Computed properties of ZrRuAuZn (I-4m2)

This crystal was built from ZrRhAuZn (I-4m2) by replacing Rh by Ru.

Method
r2SCAN: meta-GGA DFT (our DFT code), gave the structure
PBEsol: plane-wave DFT (our DFT code), relaxed for itself

Computing times, on virtual CPUs of a shared AMD EPYC server
Method | k-points | One run
r2SCAN (our DFT code) | 13×13×13 | 88 s on 1 CPU
PBEsol (our DFT code) | 13×13×13 | 56 s on 1 CPU
TM (VASP) | 13×13×13 | not given
SCAN (VASP) | 13×13×13 | not given
HSE06 (our DFT code) | 11×11×11 | 2.3 min on 8 CPUs
HSEsol (our DFT code) | 11×11×11 | 2.2 min on 8 CPUs
PBEsol+DMFT (w2dynamics) | 14×14×14 | not given
One run is the wall time to compute the 4-atom cell from scratch, at fixed geometry with those k-points, plus any analysis of its bands, orbitals and charges, which differs between methods. DMFT's k-points and times are for primitive cells, which can have fewer atoms, and one run covers its bands and all the iterations of its loop.

The plasma energy is the unscreened one, from the bands' slopes on the Fermi surface, which was sampled on a fine grid of its own, and not on the k-mesh. It is not the plasmon's energy, which is shifted by transitions between bands. Among metals that have been measured, Drude fits to optical data mostly come within 10% of such values for simple and noble metals. They are up to about 40% lower for transition metals and their compounds, and lower still for strongly correlated ones. The mean over directions is a root mean square, and can be far from the value in any one direction: here the values in the basal plane and along c differ by a factor of up to 2.5. Spin-orbit coupling can matter with Au: in tests on metals with 5d elements, it lowered the plasma energy by 5% typically and 17% at most. The resistivity is only the part that phonons cause in a perfect, ordered crystal, by the Boltzmann equation with harmonic phonons and no thermal expansion. In tests, half of 74 compounds measured 1.1 to 2 times r2SCAN's value, or 1.2 to 2.1 times PBEsol's, in part from their defects. A quarter measured more, carbides often several times as much, and a few about a third less than was computed. Spin-orbit coupling is left out, and can matter with Au: in tests with Ta, W, Re, Ir and Pt, leaving it out put the resistivity 4 to 36% low. The mean over directions is the inverse of the mean conductivity, and is near a polycrystal's value.

Structure
The crystal is tetragonal (I-4m2). Its primitive cell in POSCAR format:
ZrRuAuZn
1.0
-2.0751 2.0751 3.7855
2.0751 -2.0751 3.7855
2.0751 2.0751 -3.7855
Zn Zr Ru Au
1 1 1 1
Direct
0.5 0.5 0
0 0 0
0.25 0.75 0.5
0.75 0.25 0.5

Stability
At 0 K, r2SCAN finds no imaginary vibration in a supercell of 500 atoms.

Properties
Formation energy (eV/atom): r2SCAN gives −0.418, PBEsol gives −0.386
Volume per atom (Å³): r2SCAN gives 16.30, PBEsol gives 15.95
Resistivity from phonons at 300 K (mean over directions), in μΩ cm: r2SCAN gives 15.0, PBEsol gives 14.9
Drude plasma energy (mean over directions), in eV: r2SCAN gives 4.82, PBEsol gives 4.68

It has no band gap in r2SCAN, and the states at the Fermi level are mainly Zr d and Ru d. It has none in HSE06 or HSEsol either. Dynamical mean-field theory (PBEsol+DMFT in w2dynamics; U = 4.7 eV and J = 0.62 eV on Ru d) describes the paramagnet at 600 K. Such results depend on U and J. The paramagnet is a Fermi liquid. It has a mass enhancement of 1.1 and no large unscreened d moment.